Relaxed structures: VNi3

The outermost plane of Ni on both faces of a (10-10) film of VNi3 was replaced by Co, Cu or Pd. The film has 16 atoms in its cell. They relaxed, at the in-plane lattice that an earlier step gave it.

A (10-10) film of VNi3, about 8 Å thick, relaxed in PBEsol:
16
Lattice="4.9273 0 0 0 4.0994 0 0 0 20.112" pbc="T T F"
Ni 2.464 3.075 6.637
V 0 3.075 6.664
Ni 1.252 1.025 7.158
Ni 3.675 1.025 7.158
Ni 1.23 3.075 8.678
Ni 3.697 3.075 8.678
V 0 1.025 9.219
Ni 2.464 1.025 9.335
Ni 0 3.075 10.777
V 2.464 3.075 10.893
Ni 1.233 1.025 11.434
Ni 3.694 1.025 11.434
Ni 1.212 3.075 12.954
Ni 3.716 3.075 12.954
V 2.464 1.025 13.448
Ni 0 1.025 13.475

A (10-10) film of VNi3, about 8 Å thick, relaxed in r2SCAN:
16
Lattice="4.9273 0 0 0 4.0994 0 0 0 20.112" pbc="T T F"
Ni 2.464 3.075 6.625
V 0 3.075 6.655
Ni 1.254 1.025 7.145
Ni 3.673 1.025 7.145
Ni 1.232 3.075 8.674
Ni 3.695 3.075 8.674
V 0 1.025 9.207
Ni 2.464 1.025 9.331
Ni 0 3.075 10.781
V 2.464 3.075 10.905
Ni 1.231 1.025 11.438
Ni 3.696 1.025 11.438
Ni 1.21 3.075 12.967
Ni 3.718 3.075 12.967
Ni 0 1.025 13.487
V 2.464 1.025 13.457

A (10-10) film of VNi3, about 8 Å thick, with Co for the outermost Ni, spin-polarized, relaxed in PBEsol (doubtful):
16
Lattice="4.9273 0 0 0 4.0994 0 0 0 19.8378" pbc="T T F"
V 0 3.075 6.498
Co 2.464 3.075 6.482
Ni 1.257 1.025 7.03
Ni 3.67 1.025 7.03
Ni 1.234 3.075 8.533
Ni 3.693 3.075 8.533
V 0 1.025 9.098
Ni 2.464 1.025 9.203
Ni 0 3.075 10.635
V 2.464 3.075 10.74
Ni 1.229 1.025 11.304
Ni 3.698 1.025 11.304
Ni 1.206 3.075 12.807
Ni 3.721 3.075 12.807
V 2.464 1.025 13.339
Co 0 1.025 13.356

A (10-10) film of VNi3, about 8 Å thick, with Co for the outermost Ni, spin-polarized, relaxed in r2SCAN (doubtful):
16
Lattice="4.9273 0 0 0 4.0994 0 0 0 19.8378" pbc="T T F"
V 0 3.075 6.429
Co 2.464 3.075 6.42
Ni 1.262 1.025 7.024
Ni 3.666 1.025 7.024
Ni 1.24 3.075 8.522
Ni 3.687 3.075 8.522
V 0 1.025 9.105
Ni 2.464 1.025 9.203
Ni 0 3.075 10.635
V 2.464 3.075 10.733
Ni 1.223 1.025 11.316
Ni 3.704 1.025 11.316
Ni 1.202 3.075 12.813
Ni 3.725 3.075 12.813
Co 0 1.025 13.418
V 2.464 1.025 13.409

A (10-10) film of VNi3, about 8 Å thick, with Cu for the outermost Ni, relaxed in PBEsol:
16
Lattice="4.9273 0 0 0 4.0994 0 0 0 19.8378" pbc="T T F"
Cu 2.464 3.075 6.381
V 0 3.075 6.583
Ni 1.255 1.025 7.006
Ni 3.672 1.025 7.006
Ni 1.24 3.075 8.525
Ni 3.688 3.075 8.525
V 0 1.025 9.059
Ni 2.464 1.025 9.209
Ni 0 3.075 10.629
V 2.464 3.075 10.779
Ni 1.224 1.025 11.313
Ni 3.703 1.025 11.313
Ni 1.208 3.075 12.831
Ni 3.719 3.075 12.831
V 2.464 1.025 13.255
Cu 0 1.025 13.457

A (10-10) film of VNi3, about 8 Å thick, with Cu for the outermost Ni, relaxed in r2SCAN:
16
Lattice="4.9273 0 0 0 4.0994 0 0 0 19.8378" pbc="T T F"
Cu 2.464 3.075 6.353
V 0 3.075 6.571
Ni 1.259 1.025 6.992
Ni 3.669 1.025 6.992
Ni 1.243 3.075 8.516
Ni 3.685 3.075 8.516
V 0 1.025 9.047
Ni 2.464 1.025 9.208
Ni 0 3.075 10.63
V 2.464 3.075 10.791
Ni 1.221 1.025 11.321
Ni 3.706 1.025 11.321
Ni 1.205 3.075 12.846
Ni 3.722 3.075 12.846
V 2.464 1.025 13.266
Cu 0 1.025 13.484

A (10-10) film of VNi3, about 8 Å thick, with Pd for the outermost Ni, relaxed in PBEsol:
16
Lattice="4.9273 0 0 0 4.0994 0 0 0 19.8378" pbc="T T F"
Pd 2.464 3.075 6.23
V 0 3.075 6.522
Ni 1.227 1.025 7.035
Ni 3.701 1.025 7.035
Ni 1.236 3.075 8.525
Ni 3.691 3.075 8.525
V 0 1.025 9.093
Ni 2.464 1.025 9.207
Ni 0 3.075 10.63
V 2.464 3.075 10.745
Ni 1.228 1.025 11.313
Ni 3.7 1.025 11.313
Ni 1.237 3.075 12.803
Ni 3.691 3.075 12.803
V 2.464 1.025 13.316
Pd 0 1.025 13.608

A (10-10) film of VNi3, about 8 Å thick, with Pd for the outermost Ni, relaxed in r2SCAN:
16
Lattice="4.9273 0 0 0 4.0994 0 0 0 19.8378" pbc="T T F"
Pd 2.464 3.075 6.181
V 0 3.075 6.523
Ni 1.23 1.025 7.022
Ni 3.698 1.025 7.022
Ni 1.24 3.075 8.518
Ni 3.687 3.075 8.518
V 0 1.025 9.079
Ni 2.464 1.025 9.206
Ni 0 3.075 10.632
V 2.464 3.075 10.759
Ni 1.224 1.025 11.32
Ni 3.704 1.025 11.32
Ni 1.234 3.075 12.815
Ni 3.693 3.075 12.815
V 2.464 1.025 13.315
Pd 0 1.025 13.657
